Crystal record: TiNbNiSi3 (Amm2)

The starting structure is that of TiSi2 (Cmcm), with 1/4 of the Si replaced by Ni and 1/2 of the Ti replaced by Nb in one ordered arrangement.

Method
VASP relaxed the cell in r2SCAN, with PBE PAW potentials (Si, Ti_sv, Ni, Nb_sv), a 500 eV cutoff, Gaussian smearing of 0.1 eV. That geometry also served for the hybrid HSE06 (VASP). A copy was also relaxed with PBEsol (VASP) and the machine-learned potential MACE-MPA-0.

Computing times, on virtual CPUs of a shared Intel Xeon server
Method | k-points | One run
r2SCAN (VASP) | 11×11×11 | not given
r2SCAN (GPAW) | 11×11×11 | 9.2 min on 8 CPUs
PBEsol (VASP) | 11×11×11 | not given
SCAN (VASP) | 11×11×11 | not given
HSE06 (VASP) | 10×10×10 | not given
MACE-MPA-0 | n/a | under 1 s on 1 CPU
One run is the wall time to compute the 6-atom cell from scratch, at fixed geometry with those k-points, plus any analysis of its bands, orbitals and charges, which differs between methods. HSE06 (VASP) takes its exact exchange from every second k-point along each axis.

A machine-learned potential finds that this structure, once disturbed, distorts and gains at least 7 meV per atom. The properties listed below are for a state with no moment on Ni. HSE06 tends to make a metal's bands too wide and its moments too large, so a GGA is often nearer to measurement. The density of states is a broadened average over interpolated bands, and can be 20% or more from the value at the Fermi level itself.

Properties
Method | Formation energy (eV/atom) | Volume per atom (Å³) | Bulk modulus (GPa) | Density of states at E_F (states/eV per atom)
r2SCAN | −0.436 | 14.01 | n/a | 0.58
HSE06 | n/a | n/a | n/a | 0.39
PBEsol | −0.536 | 13.80 | n/a | 0.62
MACE-MPA-0 | −0.474 | 14.21 | 161 | n/a

It has no band gap in r2SCAN, and the states at the Fermi level are mainly Ni d, Ti d and Nb d. It has none in HSE06 either.

Stability
At 0 K, MACE-MPA-0 finds no imaginary vibration in a supercell of 24 atoms.

Structure
Orthorhombic, Amm2 (No. 38), with a = 3.538 Å, b = 3.563 Å, c = 13.338 Å
Si 2b (1/2, 0, 0.5556), 2a (0, 0, 0.4144), 2b (1/2, 0, 0.2507)
Ti 2b (1/2, 0, 0.9074)
Ni 2a (0, 0, 0.7700)
Nb 2a (0, 0, 0.1019)